Relaxed structures: Na3Ca3AlSb4

In Na3Ca3AlSb4, one Ca atom in 12 was replaced by Sc, Lu or Bi. All runs used one cell of 44 atoms, in which the atoms and the lattice relaxed.

Na3Ca3AlSb4 (P63mc), relaxed in vdW-DF3-opt1 (Quantum ESPRESSO):
{"group": "P6_3mc", "cell": {"a": 9.957, "c": 7.471}, "sites": [["Al", "2b", "1/3", "2/3", 0.6911], ["Ca", "6c", 0.0408, 0.5204, 0.3187], ["Na", "6c", 0.142, 0.284, 0.9993], ["Sb", "2b", "1/3", "2/3", 0.0539], ["Sb", "6c", 0.1872, 0.3744, 0.5849]]}

Na3Ca3AlSb4 (P63mc), relaxed in r2SCAN+D3(BJ)-ATM (our DFT code):
{"group": "P6_3mc", "cell": {"a": 9.968, "c": 7.55}, "sites": [["Al", "2b", "1/3", "2/3", 0.3076], ["Ca", "6c", 0.0421, 0.521, 0.681], ["Na", "6c", 0.1414, 0.2829, 0.0033], ["Sb", "2b", "1/3", "2/3", 0.9483], ["Sb", "6c", 0.1872, 0.3745, 0.4125]]}

Na3Ca3AlSb4 (P63mc), relaxed in HSE06 (our DFT code):
{"group": "P6_3mc", "cell": {"a": 10.029, "c": 7.617}, "sites": [["Al", "2b", "1/3", "2/3", 0.3067], ["Ca", "6c", 0.0427, 0.5214, 0.6816], ["Na", "6c", 0.1416, 0.2831, 0.0029], ["Sb", "2b", "1/3", "2/3", 0.95], ["Sb", "6c", 0.188, 0.376, 0.412]]}

Sc substituting for Ca in Na3Ca3AlSb4 (P63mc), 1 in 12, spin-polarized, relaxed in r2SCAN (our DFT code):
44
Lattice="10.0307 -0.0078 0.0655 -5.0221 8.6829 -0.0655 0.0978 -0.0565 15.0224" pbc="T T T"
Na -2.919 7.469 0.139
Sb 0.062 5.748 0.453
Sb 7.163 1.648 0.666
Sb 2.753 1.708 0.741
Sb 4.906 5.437 0.741
Al 4.982 2.907 1.509
Sc 2.184 4.522 2.276
Ca -2.172 4.47 2.379
Ca 0.051 8.321 2.379
Na 2.246 1.22 3.82
Na 8.023 1.151 3.754
Na 5.075 6.12 3.82
Sb 5.117 2.829 4.202
Sb 0.135 3.258 4.241
Sb 2.255 6.929 4.241
Sb -2.149 7.024 4.359
Al 0.046 5.757 5.119
Ca 2.87 4.126 6.09
Ca 5.07 0.308 6.19
Ca 7.277 4.13 6.19
Na 0.073 2.416 7.416
Na -2.854 7.431 7.44
Na 2.953 7.404 7.416
Sb 0.059 5.749 7.843
Sb 2.876 1.593 8.164
Sb 7.284 1.578 8.178
Sb 5.067 5.388 8.164
Al 5.076 2.853 8.945
Ca -2.137 4.494 9.886
Ca 2.252 4.483 9.893
Ca 0.048 8.278 9.886
Na 2.163 1.176 11.263
Na 7.955 1.19 11.298
Na 5.072 6.214 11.263
Sb 5.06 2.862 11.67
Sb 0.045 3.224 11.895
Sb 2.239 7.024 11.895
Sb -2.136 7.017 11.997
Al 0.076 5.74 12.729
Ca 5.049 0.354 13.703
Ca 2.841 4.143 13.692
Ca 7.226 4.125 13.703
Na 0.055 2.394 14.972
Na 2.963 7.43 14.972

Sc substituting for Ca in Na3Ca3AlSb4 (P63mc), 1 in 12, spin-polarized, relaxed in PBEsol (our DFT code):
44
Lattice="10.0041 -0.0079 0.0718 -5.0089 8.6599 -0.0718 0.1092 -0.0631 14.6869" pbc="T T T"
Na -2.884 7.433 0.243
Sb 0.092 5.715 0.474
Sb 7.146 1.642 0.614
Sb 2.735 1.713 0.709
Sb 4.879 5.427 0.709
Al 4.966 2.901 1.435
Sc 2.196 4.5 2.243
Ca -2.203 4.429 2.311
Ca 0.058 8.345 2.311
Na 7.996 1.151 3.737
Na 2.269 1.229 3.82
Na 5.065 6.073 3.82
Sb 5.111 2.817 4.121
Sb 0.142 3.243 4.087
Sb 2.258 6.907 4.087
Sb -2.142 7.004 4.198
Al 0.047 5.741 4.941
Ca 5.075 0.267 6.044
Ca 2.841 4.128 5.951
Ca 7.302 4.123 6.044
Na 0.081 2.422 7.304
Na -2.825 7.399 7.291
Na 2.938 7.371 7.304
Sb 0.068 5.729 7.657
Sb 2.877 1.58 7.939
Sb 5.066 5.37 7.939
Sb 7.278 1.566 7.968
Al 5.073 2.839 8.694
Ca -2.149 4.473 9.653
Ca 2.281 4.451 9.659
Ca 0.047 8.277 9.653
Na 2.169 1.172 11.054
Na 7.917 1.197 11.116
Na 5.065 6.187 11.054
Sb 5.049 2.853 11.41
Sb 0.051 3.215 11.585
Sb 2.236 7.001 11.585
Sb -2.123 6.994 11.725
Al 0.088 5.717 12.419
Ca 5.034 0.33 13.394
Ca 2.824 4.137 13.368
Ca 7.227 4.127 13.394
Na 0.064 2.399 14.675
Na 2.949 7.397 14.675

Sc substituting for Ca in Na3Ca3AlSb4 (P63mc), 1 in 12, spin-polarized, relaxed in r2SCAN+D3(BJ)-ATM (our DFT code):
44
Lattice="9.9719 -0.0044 0.0641 -4.9898 8.6337 -0.0641 0.096 -0.0554 14.8965" pbc="T T T"
Na -2.895 7.425 0.151
Sb 0.064 5.716 0.455
Sb 7.132 1.635 0.654
Sb 2.732 1.692 0.733
Sb 4.883 5.418 0.733
Al 4.955 2.892 1.482
Sc 2.186 4.491 2.27
Ca -2.172 4.443 2.356
Ca 0.049 8.289 2.356
Na 7.976 1.148 3.727
Na 2.231 1.216 3.806
Na 5.045 6.089 3.806
Sb 5.08 2.82 4.168
Sb 0.128 3.231 4.202
Sb 2.248 6.902 4.202
Sb -2.145 6.991 4.314
Al 0.044 5.727 5.063
Ca 2.841 4.112 6.042
Ca 5.044 0.298 6.135
Ca 7.246 4.112 6.135
Na 0.073 2.4 7.357
Na -2.835 7.389 7.382
Na 2.94 7.366 7.357
Sb 0.061 5.718 7.779
Sb 2.852 1.581 8.088
Sb 7.251 1.567 8.104
Sb 5.039 5.369 8.088
Al 5.048 2.839 8.856
Ca -2.132 4.466 9.802
Ca 2.248 4.455 9.81
Ca 0.048 8.242 9.802
Na 2.148 1.169 11.172
Na 7.909 1.187 11.21
Na 5.044 6.185 11.172
Sb 5.031 2.848 11.573
Sb 0.045 3.198 11.791
Sb 2.235 6.991 11.791
Sb -2.131 6.983 11.894
Al 0.077 5.708 12.614
Ca 5.019 0.344 13.587
Ca 2.821 4.124 13.577
Ca 7.194 4.111 13.587
Na 0.057 2.381 14.854
Na 2.948 7.389 14.854

Sc substituting for Ca in Na3Ca3AlSb4 (P63mc), 1 in 12, spin-polarized, relaxed in HSE06 (our DFT code):
44
Lattice="10.0212 -0.0017 0.0542 -5.0121 8.6778 -0.0542 0.0803 -0.0464 15.0957" pbc="T T T"
Na -2.889 7.452 0.103
Sb 0.039 5.762 0.418
Sb 2.77 1.682 0.733
Sb 7.156 1.653 0.673
Sb 4.937 5.436 0.733
Al 4.971 2.914 1.517
Sc 2.214 4.506 2.29
Ca -2.156 4.484 2.384
Ca 0.047 8.301 2.384
Na 2.226 1.222 3.817
Na 7.979 1.177 3.77
Na 5.063 6.138 3.817
Sb 5.083 2.849 4.199
Sb 0.11 3.257 4.301
Sb 2.243 6.953 4.301
Sb -2.146 7.023 4.397
Al 0.045 5.758 5.158
Ca 2.854 4.136 6.109
Ca 5.056 0.323 6.205
Ca 7.257 4.135 6.205
Na 0.062 2.428 7.465
Na -2.844 7.426 7.498
Na 2.937 7.408 7.465
Sb 0.05 5.755 7.878
Sb 2.87 1.605 8.208
Sb 7.258 1.593 8.218
Sb 5.054 5.388 8.208
Al 5.061 2.862 9.002
Ca -2.138 4.5 9.934
Ca 2.237 4.492 9.944
Ca 0.043 8.277 9.934
Na 2.164 1.195 11.324
Na 5.057 6.204 11.324
Na 7.931 1.205 11.351
Sb 5.046 2.871 11.717
Sb 0.037 3.234 11.962
Sb -2.139 7.019 12.029
Sb 2.227 7.027 11.962
Al 0.062 5.748 12.793
Ca 5.04 0.357 13.763
Ca 2.832 4.149 13.783
Ca 7.22 4.133 13.763
Na 0.047 2.407 15.059
Na 2.948 7.431 15.059

Lu substituting for Ca in Na3Ca3AlSb4 (P63mc), 1 in 12, spin-polarized, relaxed in r2SCAN (our DFT code):
44
Lattice="10.0409 -0.0025 0.0472 -5.0226 8.6945 -0.0472 0.0709 -0.0409 15.0152" pbc="T T T"
Na -2.905 7.472 0.116
Sb 0.084 5.746 0.462
Sb 7.192 1.642 0.658
Sb 2.77 1.693 0.724
Sb 4.937 5.447 0.724
Al 5.014 2.9 1.463
Lu 2.249 4.496 2.343
Ca -2.184 4.492 2.376
Ca 0.036 8.338 2.376
Na 7.987 1.183 3.75
Na 2.2 1.204 3.83
Na 5.076 6.185 3.83
Sb 5.047 2.881 4.17
Sb 0.099 3.258 4.273
Sb 2.246 6.978 4.273
Sb -2.154 7.038 4.361
Al 0.037 5.773 5.128
Ca 2.851 4.149 6.116
Ca 5.054 0.333 6.167
Ca 7.257 4.149 6.167
Na 0.053 2.435 7.448
Na -2.866 7.449 7.443
Na 2.936 7.429 7.448
Sb 0.048 5.767 7.849
Sb 2.865 1.603 8.158
Sb 7.268 1.598 8.152
Sb 5.062 5.41 8.158
Al 5.065 2.87 8.932
Ca -2.158 4.515 9.882
Ca 2.246 4.498 9.889
Ca 0.03 8.303 9.882
Na 2.149 1.19 11.259
Na 7.945 1.208 11.271
Na 5.063 6.236 11.259
Sb 5.051 2.878 11.66
Sb 0.029 3.241 11.889
Sb 2.226 7.046 11.889
Sb -2.149 7.035 11.992
Al 0.063 5.758 12.722
Ca 5.046 0.361 13.679
Ca 7.229 4.142 13.679
Ca 2.834 4.159 13.661
Na 0.042 2.411 14.964
Na 2.951 7.45 14.964

Lu substituting for Ca in Na3Ca3AlSb4 (P63mc), 1 in 12, spin-polarized, relaxed in PBEsol (our DFT code):
44
Lattice="10.0101 -0.001 0.0493 -5.006 8.6685 -0.0493 0.0752 -0.0434 14.7102" pbc="T T T"
Na -2.865 7.432 0.183
Sb 0.094 5.724 0.464
Sb 7.174 1.636 0.616
Sb 2.759 1.687 0.687
Sb 4.923 5.434 0.687
Al 4.996 2.894 1.397
Ca -2.206 4.459 2.315
Lu 2.264 4.471 2.3
Ca 0.04 8.348 2.315
Na 7.94 1.194 3.743
Na 2.214 1.212 3.824
Na 5.061 6.144 3.824
Sb 5.03 2.874 4.097
Sb 0.098 3.243 4.147
Sb 2.245 6.961 4.147
Sb -2.146 7.017 4.221
Al 0.039 5.756 4.974
Ca 5.048 0.297 6.034
Ca 7.27 4.147 6.034
Ca 2.819 4.151 5.993
Na -2.837 7.416 7.32
Na 0.055 2.444 7.353
Na 2.915 7.398 7.353
Sb 0.05 5.749 7.688
Sb 2.859 1.594 7.955
Sb 7.251 1.592 7.953
Sb 5.053 5.394 7.955
Al 5.054 2.86 8.707
Ca -2.171 4.494 9.671
Ca 2.265 4.471 9.68
Ca 0.027 8.301 9.671
Na 2.156 1.192 11.073
Na 7.905 1.215 11.091
Na 5.05 6.204 11.073
Sb 5.037 2.87 11.425
Sb 0.031 3.231 11.608
Sb 2.221 7.025 11.608
Sb -2.14 7.014 11.727
Al 0.067 5.739 12.434
Ca 5.031 0.337 13.395
Ca 7.228 4.142 13.395
Ca 2.812 4.155 13.374
Na 0.047 2.419 14.698
Na 2.933 7.417 14.698

Lu substituting for Ca in Na3Ca3AlSb4 (P63mc), 1 in 12, spin-polarized, relaxed in r2SCAN+D3(BJ)-ATM (our DFT code):
44
Lattice="9.983 -0.0009 0.0459 -4.9922 8.6451 -0.0459 0.0691 -0.0399 14.8963" pbc="T T T"
Na -2.885 7.428 0.118
Sb 0.08 5.716 0.459
Sb 7.161 1.628 0.651
Sb 2.749 1.675 0.714
Sb 4.915 5.426 0.714
Al 4.986 2.884 1.439
Lu 2.244 4.467 2.331
Ca -2.183 4.465 2.355
Ca 0.032 8.303 2.355
Na 7.934 1.182 3.734
Na 2.184 1.198 3.813
Na 5.045 6.154 3.813
Sb 5.012 2.869 4.14
Sb 0.092 3.232 4.237
Sb 2.238 6.949 4.237
Sb -2.151 7.005 4.322
Al 0.035 5.743 5.077
Ca 5.024 0.321 6.116
Ca 2.823 4.133 6.072
Ca 7.224 4.133 6.116
Na 0.051 2.42 7.393
Na -2.848 7.407 7.394
Na 2.921 7.39 7.393
Sb 0.048 5.735 7.791
Sb 2.839 1.591 8.088
Sb 7.234 1.586 8.08
Sb 5.033 5.39 8.088
Al 5.036 2.855 8.848
Ca -2.153 4.485 9.803
Ca 2.24 4.469 9.812
Ca 0.03 8.266 9.803
Na 2.137 1.183 11.176
Na 7.903 1.2 11.183
Na 5.035 6.202 11.176
Sb 5.025 2.862 11.568
Sb 0.03 3.214 11.791
Sb 2.223 7.011 11.791
Sb -2.144 7 11.89
Al 0.063 5.726 12.611
Ca 5.019 0.349 13.57
Ca 2.815 4.138 13.552
Ca 7.198 4.123 13.57
Na 0.043 2.397 14.853
Na 2.936 7.408 14.853

Lu substituting for Ca in Na3Ca3AlSb4 (P63mc), 1 in 12, spin-polarized, relaxed in HSE06 (our DFT code):
44
Lattice="10.0455 -0.0026 0.0453 -5.025 8.6983 -0.0453 0.0679 -0.0392 15.0424" pbc="T T T"
Na -2.927 7.487 0.11
Sb 0.086 5.747 0.449
Sb 7.194 1.644 0.666
Sb 2.77 1.696 0.727
Sb 4.936 5.448 0.727
Al 5.013 2.903 1.462
Ca -2.189 4.495 2.374
Lu 2.244 4.502 2.356
Ca 0.033 8.344 2.374
Na 8.004 1.176 3.749
Na 2.184 1.19 3.831
Na 5.082 6.209 3.831
Sb 5.033 2.891 4.163
Sb 0.099 3.259 4.289
Sb 2.247 6.981 4.289
Sb -2.15 7.038 4.375
Al 0.04 5.774 5.134
Ca 2.857 4.147 6.137
Ca 5.05 0.338 6.169
Ca 7.252 4.154 6.169
Na 0.048 2.434 7.471
Na 2.937 7.437 7.471
Na -2.871 7.454 7.461
Sb 0.048 5.769 7.851
Sb 2.865 1.606 8.182
Sb 7.262 1.604 8.164
Sb 5.062 5.411 8.182
Al 5.065 2.873 8.952
Ca -2.158 4.518 9.897
Ca 2.242 4.503 9.907
Ca 0.028 8.305 9.897
Na 2.148 1.187 11.29
Na 7.95 1.207 11.296
Na 5.066 6.242 11.29
Sb 5.056 2.878 11.671
Sb 0.03 3.246 11.915
Sb 2.225 7.047 11.915
Sb -2.146 7.036 12.014
Al 0.063 5.761 12.749
Ca 5.049 0.357 13.704
Ca 7.236 4.144 13.704
Ca 2.838 4.159 13.678
Na 0.036 2.396 14.989
Na 2.964 7.466 14.989

Bi substituting for Ca in Na3Ca3AlSb4 (P63mc), 1 in 12, relaxed in r2SCAN (our DFT code) (doubtful: the result may have an error that comes from the set-up or the analysis):
44
Lattice="10.0927 -0.0469 -0.0824 -5.087 8.7171 0.0824 -0.1216 0.0702 15.2392" pbc="T T T"
Na 0.042 2.396 0.031
Na 2.951 7.435 0.031
Sb -0.136 5.858 0.269
Sb 2.921 1.518 0.528
Sb 5.152 5.381 0.528
Sb 7.248 1.596 0.657
Al 4.988 2.9 1.441
Ca -2.246 4.562 2.455
Ca -0.068 8.334 2.455
Bi 1.526 4.899 2.576
Na 2.183 1.413 3.567
Na 4.874 6.073 3.567
Na 7.91 1.213 3.713
Sb 5.104 2.833 4.163
Sb -2.3 7.108 4.486
Sb -0.064 3.267 4.659
Sb 2.144 7.092 4.659
Al -0.14 5.861 5.42
Ca 4.942 0.412 6.201
Ca 2.848 4.136 6.174
Ca 7.12 4.185 6.201
Na -3.058 7.546 7.573
Na -0.07 2.55 7.845
Na 2.762 7.456 7.845
Sb -0.124 5.852 8.108
Sb 7.157 1.648 8.215
Sb 2.776 1.653 8.277
Sb 4.962 5.439 8.277
Al 4.971 2.91 9.072
Ca 2.151 4.538 10.067
Ca -2.32 4.591 10.091
Ca -0.13 8.385 10.091
Na 7.863 1.241 11.315
Na 2.112 1.265 11.436
Na 4.966 6.209 11.436
Sb 4.981 2.904 11.792
Sb -0.064 3.267 12.089
Sb -2.287 7.101 12.128
Sb 2.144 7.093 12.089
Al -0.059 5.814 12.75
Ca 5.017 0.362 13.809
Ca 7.2 4.145 13.809
Ca 2.768 4.182 13.931
Na -3.073 7.554 15.168

Bi substituting for Ca in Na3Ca3AlSb4 (P63mc), 1 in 12, relaxed in PBEsol (our DFT code) (doubtful: this method may have relaxed the cell to another structure than the given one):
44
Lattice="10.0722 -0.0346 -0.0541 -5.0661 8.7055 0.0541 -0.0825 0.0476 14.76" pbc="T T T"
Na -0.002 2.421 0.051
Na -3.015 7.521 0.119
Na 2.908 7.462 0.051
Sb -0.198 5.895 0.384
Sb 2.852 1.603 0.554
Sb 7.224 1.61 0.603
Sb 5.045 5.399 0.554
Al 5.004 2.892 1.377
Bi 1.939 4.661 2.204
Ca -2.279 4.499 2.393
Ca -0.03 8.394 2.393
Na 2.182 1.313 3.623
Na 4.96 6.125 3.623
Na 7.936 1.199 3.706
Sb 5.108 2.832 4.069
Sb 0.001 3.29 4.31
Sb 2.158 7.026 4.31
Sb -2.251 7.08 4.292
Al -0.078 5.826 5.151
Ca 2.805 4.161 5.921
Ca 4.957 0.353 6.031
Ca 7.179 4.201 6.031
Na -3.014 7.521 7.379
Na -0.046 2.534 7.541
Na 2.789 7.444 7.541
Sb -0.095 5.835 7.834
Sb 7.184 1.633 7.937
Sb 2.782 1.649 7.974
Sb 4.969 5.437 7.974
Al 4.986 2.902 8.724
Ca 2.193 4.514 9.719
Ca -2.301 4.559 9.773
Ca -0.092 8.385 9.773
Na 2.103 1.234 11.11
Na 7.866 1.239 11.069
Na 4.988 6.233 11.11
Sb 4.99 2.9 11.44
Sb -0.038 3.262 11.689
Sb 2.162 7.072 11.689
Sb -2.247 7.078 11.811
Al -0.016 5.79 12.398
Ca 4.994 0.354 13.395
Ca 2.775 4.179 13.428
Ca 7.197 4.169 13.395

Bi substituting for Ca in Na3Ca3AlSb4 (P63mc), 1 in 12, relaxed in vdW-DF3-opt1 (Quantum ESPRESSO) (doubtful: the result may have an error that comes from the set-up or the analysis):
44
Lattice="10.0209 -0.0332 -0.0672 -5.0392 8.6617 0.0672 -0.1006 0.0581 14.8837" pbc="T T T"
Na 0.025 2.366 0.024
Na 2.945 7.423 0.024
Na -2.928 7.443 0.058
Sb -0.151 5.84 0.278
Sb 2.875 1.533 0.498
Sb 5.091 5.372 0.498
Sb 7.196 1.598 0.624
Al 4.946 2.897 1.4
Ca -2.223 4.481 2.393
Bi 1.659 4.795 2.393
Ca -0.011 8.313 2.393
Na 2.181 1.362 3.533
Na 4.893 6.058 3.533
Na 7.885 1.2 3.682
Sb 5.082 2.818 4.099
Sb -2.252 7.053 4.314
Sb -0.025 3.228 4.518
Sb 2.174 7.036 4.518
Al -0.1 5.81 5.253
Ca 2.823 4.123 6.024
Ca 4.928 0.372 6.062
Ca 7.123 4.174 6.062
Na -3.044 7.51 7.361
Na -0.055 2.538 7.726
Na 2.756 7.407 7.726
Sb -0.117 5.82 7.936
Sb 7.131 1.635 7.992
Sb 2.761 1.633 8.063
Sb 4.948 5.421 8.063
Al 4.954 2.892 8.835
Ca 2.179 4.494 9.825
Ca -2.324 4.565 9.849
Ca -0.133 8.359 9.849
Na 7.796 1.251 11.08
Na 2.101 1.254 11.213
Na 4.946 6.182 11.213
Sb 4.947 2.896 11.55
Sb -0.059 3.234 11.763
Sb 2.151 7.063 11.763
Sb -2.275 7.066 11.882
Al -0.038 5.774 12.415
Ca 4.987 0.345 13.485
Ca 7.176 4.137 13.485
Ca 2.72 4.182 13.601

Bi substituting for Ca in Na3Ca3AlSb4 (P63mc), 1 in 12, relaxed in r2SCAN+D3(BJ)-ATM (our DFT code) (doubtful: the result may have an error that comes from the set-up or the analysis):
44
Lattice="10.0258 -0.0405 -0.0723 -5.048 8.6624 0.0723 -0.1065 0.0615 15.1142" pbc="T T T"
Na 0.035 2.372 0.021
Na 2.941 7.405 0.021
Sb -0.124 5.819 0.264
Sb 2.887 1.515 0.528
Sb 5.109 5.365 0.528
Sb 7.204 1.588 0.652
Al 4.951 2.889 1.43
Ca -2.223 4.519 2.432
Ca -0.047 8.288 2.432
Bi 1.556 4.849 2.542
Na 2.174 1.388 3.553
Na 4.863 6.046 3.553
Na 7.876 1.201 3.689
Sb 5.08 2.815 4.138
Sb -2.28 7.064 4.433
Sb -0.05 3.228 4.618
Sb 2.157 7.051 4.618
Al -0.123 5.819 5.356
Ca 2.832 4.113 6.128
Ca 4.92 0.395 6.155
Ca 7.096 4.164 6.155
Na -3.036 7.501 7.498
Na -0.059 2.532 7.792
Na 2.756 7.408 7.792
Sb -0.113 5.813 8.037
Sb 7.128 1.633 8.144
Sb 2.759 1.635 8.21
Sb 4.942 5.415 8.21
Al 4.949 2.891 8.991
Ca 2.156 4.503 9.984
Ca -2.305 4.558 10.003
Ca -0.122 8.339 10.003
Na 7.817 1.235 11.226
Na 2.103 1.255 11.353
Na 4.943 6.173 11.353
Sb 4.953 2.888 11.704
Sb -0.059 3.235 11.98
Sb -2.274 7.061 12.028
Sb 2.147 7.055 11.98
Al -0.05 5.777 12.63
Ca 4.992 0.352 13.698
Ca 7.169 4.122 13.698
Ca 2.741 4.165 13.821
Na -3.034 7.5 15.06
